Relaxed structures: Pb4S2SeTe

In Pb4S2SeTe, one Te atom in 4 was replaced by Sb, I or Bi. All runs used one cell of 32 atoms, in which the atoms and the lattice relaxed.

Pb4S2SeTe (Pmm2), relaxed in r2SCAN:
{"group": "Pmm2", "cell": {"a": 4.344, "b": 6.202, "c": 8.827}, "sites": [["Pb", "1a", 0, 0, 0.5193], ["Pb", "1a", 0, 0, 0.9801], ["Pb", "1d", 0.5, 0.5, 0.2207], ["Pb", "1d", 0.5, 0.5, 0.7417], ["S", "1b", 0, 0.5, 0.0061], ["S", "1c", 0.5, 0, 0.7602], ["Se", "1b", 0, 0.5, 0.5127], ["Te", "1c", 0.5, 0, 0.2592]]}

Pb4S2SeTe (Pmm2), relaxed in PBEsol:
{"group": "Pmm2", "cell": {"a": 4.291, "b": 6.11, "c": 8.652}, "sites": [["Pb", "1a", 0, 0, 0.522], ["Pb", "1a", 0, 0, 0.9815], ["Pb", "1d", 0.5, 0.5, 0.2284], ["Pb", "1d", 0.5, 0.5, 0.7469], ["S", "1b", 0, 0.5, 0.0017], ["S", "1c", 0.5, 0, 0.7575], ["Se", "1b", 0, 0.5, 0.505], ["Te", "1c", 0.5, 0, 0.257]]}

Sb substituting for Te in Pb4S2SeTe (Pmm2), 1 in 4, relaxed in r2SCAN:
{"group": "Fmm2", "cell": {"a": 12.25, "b": 17.427, "c": 17.731}, "sites": [["Pb", "8b", 0.25, 0.25, 0.0164], ["Pb", "8b", 0.25, 0.25, 0.2549], ["Pb", "8c", 0, 0.1224, 0.6328], ["Pb", "8c", 0, 0.1227, 0.3689], ["Pb", "8c", 0, 0.1265, 0.138], ["Pb", "8c", 0, 0.1267, 0.8627], ["Pb", "8d", 0.2477, 0, 0.5162], ["Pb", "8d", 0.2495, 0, 0.2549], ["S", "4a", 0, 0, 0.2443], ["S", "4a", 0, 0, 0.7444], ["S", "8c", 0, 0.2488, 0.7446], ["S", "16e", 0.2494, 0.1234, 0.1205], ["Sb", "4a", 0, 0, 0.4959], ["Se", "16e", 0.2497, 0.1259, 0.8674], ["Te", "4a", 0, 0, 0.9965], ["Te", "8c", 0, 0.2488, 0.9942]]}

Sb substituting for Te in Pb4S2SeTe (Pmm2), 1 in 4, relaxed in PBEsol:
{"group": "Fmm2", "cell": {"a": 12.153, "b": 17.187, "c": 17.227}, "sites": [["Pb", "8b", 0.25, 0.25, 0.0121], ["Pb", "8b", 0.25, 0.25, 0.2511], ["Pb", "8c", 0, 0.1223, 0.3668], ["Pb", "8c", 0, 0.1225, 0.6307], ["Pb", "8c", 0, 0.1254, 0.1348], ["Pb", "8c", 0, 0.1255, 0.8624], ["Pb", "8d", 0.2474, 0, 0.5099], ["Pb", "8d", 0.25, 0, 0.7515], ["S", "4a", 0, 0, 0.2465], ["S", "4a", 0, 0, 0.7468], ["S", "8c", 0, 0.2499, 0.2472], ["S", "16e", 0.2494, 0.1245, 0.1244], ["Sb", "4a", 0, 0, 0.4976], ["Se", "16e", 0.2498, 0.1257, 0.8723], ["Te", "4a", 0, 0, 0.9974], ["Te", "8c", 0, 0.2492, 0.9961]]}

I substituting for Te in Pb4S2SeTe (Pmm2), 1 in 4, relaxed in r2SCAN:
{"group": "Fmm2", "cell": {"a": 12.437, "b": 17.368, "c": 17.695}, "sites": [["I", "4a", 0, 0, 0.4951], ["Pb", "8b", 0.25, 0.25, 0.0116], ["Pb", "8b", 0.25, 0.25, 0.2537], ["Pb", "8c", 0, 0.125, 0.8649], ["Pb", "8c", 0, 0.1251, 0.1328], ["Pb", "8c", 0, 0.1284, 0.6389], ["Pb", "8c", 0, 0.1302, 0.3572], ["Pb", "8d", 0.2435, 0, 0.0157], ["Pb", "8d", 0.2499, 0, 0.2529], ["S", "4a", 0, 0, 0.2464], ["S", "4a", 0, 0, 0.7478], ["S", "8c", 0, 0.2492, 0.7467], ["S", "16e", 0.25, 0.1241, 0.1228], ["Se", "16e", 0.2494, 0.1258, 0.3698], ["Te", "4a", 0, 0, 0.9974], ["Te", "8c", 0, 0.2484, 0.4973]]}

I substituting for Te in Pb4S2SeTe (Pmm2), 1 in 4, relaxed in PBEsol:
{"group": "Fmm2", "cell": {"a": 12.273, "b": 17.177, "c": 17.342}, "sites": [["I", "4a", 0, 0, 0.4965], ["Pb", "8b", 0.25, 0.25, 0.0071], ["Pb", "8b", 0.25, 0.25, 0.2498], ["Pb", "8c", 0, 0.125, 0.8644], ["Pb", "8c", 0, 0.1251, 0.1328], ["Pb", "8c", 0, 0.1283, 0.6381], ["Pb", "8c", 0, 0.1294, 0.3581], ["Pb", "8d", 0.244, 0, 0.0101], ["Pb", "8d", 0.2499, 0, 0.2493], ["S", "4a", 0, 0, 0.2476], ["S", "4a", 0, 0, 0.7486], ["S", "8c", 0, 0.2493, 0.7476], ["S", "16e", 0.2497, 0.1245, 0.6256], ["Se", "16e", 0.2495, 0.1252, 0.3739], ["Te", "4a", 0, 0, 0.9982], ["Te", "8c", 0, 0.2486, 0.4983]]}

Bi substituting for Te in Pb4S2SeTe (Pmm2), 1 in 4, relaxed in r2SCAN:
{"group": "Fmm2", "cell": {"a": 12.27, "b": 17.446, "c": 17.795}, "sites": [["Bi", "4a", 0, 0, 0.4948], ["Pb", "8b", 0.25, 0.25, 0.0169], ["Pb", "8b", 0.25, 0.25, 0.2549], ["Pb", "8c", 0, 0.1226, 0.6342], ["Pb", "8c", 0, 0.1251, 0.3671], ["Pb", "8c", 0, 0.1265, 0.1381], ["Pb", "8c", 0, 0.1268, 0.8632], ["Pb", "8d", 0.2491, 0, 0.2555], ["Pb", "8d", 0.2499, 0, 0.0175], ["S", "4a", 0, 0, 0.2435], ["S", "4a", 0, 0, 0.7443], ["S", "8c", 0, 0.2487, 0.7445], ["S", "16e", 0.2489, 0.1236, 0.1205], ["Se", "16e", 0.2496, 0.1262, 0.8667], ["Te", "4a", 0, 0, 0.9967], ["Te", "8c", 0, 0.2486, 0.9939]]}

Bi substituting for Te in Pb4S2SeTe (Pmm2), 1 in 4, relaxed in PBEsol:
{"group": "Fmm2", "cell": {"a": 12.147, "b": 17.274, "c": 17.303}, "sites": [["Bi", "4a", 0, 0, 0.495], ["Pb", "8b", 0.25, 0.25, 0.0133], ["Pb", "8b", 0.25, 0.25, 0.2525], ["Pb", "8c", 0, 0.1228, 0.6326], ["Pb", "8c", 0, 0.1252, 0.3644], ["Pb", "8c", 0, 0.1257, 0.8624], ["Pb", "8c", 0, 0.1259, 0.1356], ["Pb", "8d", 0.2493, 0, 0.2535], ["Pb", "8d", 0.25, 0, 0.514], ["S", "4a", 0, 0, 0.2457], ["S", "4a", 0, 0, 0.746], ["S", "8c", 0, 0.2497, 0.7458], ["S", "16e", 0.249, 0.1242, 0.1234], ["Se", "16e", 0.2497, 0.1263, 0.8709], ["Te", "4a", 0, 0, 0.9968], ["Te", "8c", 0, 0.2488, 0.9954]]}
